Relaxed structures: TaW4MoN6

In TaW4MoN6, every Mo atom was replaced by Ti, Cr or Zr. Each began in the structure of TaW4MoN6, and the atoms and the lattice relaxed within its symmetry.

TaW4TiN6 (P-6m2), relaxed in PBEsol (VASP):
{"group": "P-6m2", "cell": {"a": 2.866, "c": 17.003}, "sites": [["N", "2i", "2/3", "1/3", 0.0864], ["N", "2i", "2/3", "1/3", 0.2541], ["N", "2i", "2/3", "1/3", 0.4169], ["Ta", "1a", 0, 0, 0], ["Ti", "1b", 0, 0, 0.5], ["W", "2g", 0, 0, 0.1695], ["W", "2g", 0, 0, 0.337]]}

TaW4CrN6 (P-6m2), spin-polarized, relaxed in PBEsol (VASP):
{"group": "P-6m2", "cell": {"a": 2.848, "c": 16.873}, "sites": [["Cr", "1b", 0, 0, 0.5], ["N", "2i", "2/3", "1/3", 0.0868], ["N", "2i", "2/3", "1/3", 0.2563], ["N", "2i", "2/3", "1/3", 0.4222], ["Ta", "1a", 0, 0, 0], ["W", "2g", 0, 0, 0.1714], ["W", "2g", 0, 0, 0.3416]]}

TaW4ZrN6 (P-6m2), relaxed in PBEsol (VASP):
{"group": "P-6m2", "cell": {"a": 2.897, "c": 17.3}, "sites": [["N", "2i", "2/3", "1/3", 0.0845], ["N", "2i", "2/3", "1/3", 0.2478], ["N", "2i", "2/3", "1/3", 0.4051], ["Ta", "1a", 0, 0, 0], ["W", "2g", 0, 0, 0.1655], ["W", "2g", 0, 0, 0.3289], ["Zr", "1b", 0, 0, 0.5]]}

TaW4ZrN6 (P-6m2), held on the lattice of TaW4MoN6, relaxed in r2SCAN (VASP):
{"group": "P-6m2", "cell": {"a": 2.878, "c": 17.294}, "sites": [["N", "2i", "2/3", "1/3", 0.0845], ["N", "2i", "2/3", "1/3", 0.2478], ["N", "2i", "2/3", "1/3", 0.405], ["Ta", "1a", 0, 0, 0], ["W", "2g", 0, 0, 0.1654], ["W", "2g", 0, 0, 0.3289], ["Zr", "1b", 0, 0, 0.5]]}

TaW4ZrN6 (P-6m2), held on the lattice of TaW4MoN6, relaxed in PBEsol (VASP):
{"group": "P-6m2", "cell": {"a": 2.863, "c": 17.187}, "sites": [["N", "2i", "2/3", "1/3", 0.0845], ["N", "2i", "2/3", "1/3", 0.248], ["N", "2i", "2/3", "1/3", 0.4058], ["Ta", "1a", 0, 0, 0], ["W", "2g", 0, 0, 0.1656], ["W", "2g", 0, 0, 0.3292], ["Zr", "1b", 0, 0, 0.5]]}
